Hf5TiC6 (C2/m)

The starting structure is that of HfC (Fm-3m), with 1/6 of the Hf replaced by Ti in one ordered arrangement.

How was it computed?
The geometry is from PBEsol (Quantum ESPRESSO, 45 Ry cutoff) under symmetry constraints. Values from the machine-learned potential PET-MAD-S 1.6 follow a separate relaxation.

Computing times, on virtual CPUs of a shared server
Method | k-points | One run
PBEsol (Quantum ESPRESSO) | 11×11×4 | 3.3 min on 16 CPUs
PET-MAD-S 1.6 | n/a | under 1 s on 1 CPU
One run is the wall time to compute the 12-atom cell from scratch, at fixed geometry with those k-points, plus any analysis of its bands, orbitals and charges, which differs between methods.

The density of states is a broadened average over interpolated bands, and can be 20% or more from the value at the Fermi level itself. The formation energy's elemental references include diamond-cubic C.

Where are the atoms?
data_Hf5TiC6
_symmetry_space_group_name_H-M 'C2/m'
_symmetry_Int_Tables_number 12
_cell_length_a 10.699
_cell_length_b 3.229
_cell_length_c 9.126
_cell_angle_alpha 90
_cell_angle_beta 115.26
_cell_angle_gamma 90
loop_
_atom_site_label
_atom_site_fract_x
_atom_site_fract_y
_atom_site_fract_z
C1 0.0015 0 0.2557
C2 0.3392 0 0.4201
C3 0.6672 0 0.0841
Ti1 0 0 0.5
Hf1 0 0 0
Hf2 0.3353 0 0.1699
Hf3 0.332 0 0.664

What does the calculation predict?
Property | PBEsol | PET-MAD-S 1.6
Formation energy (eV/atom) | −0.976 | −1.096
Volume per atom (Å³) | 11.88 | 12.14
Bulk modulus (GPa) | n/a | 221
Density of states within 0.4 eV of E_F (states/eV per atom) | 0.15 | n/a

It has no band gap in PBEsol, and the states at the Fermi level are mainly C p and Hf d.

What is known of its stability?
At 0 K, PET-MAD-S 1.6 finds no imaginary vibration in a supercell of 48 atoms.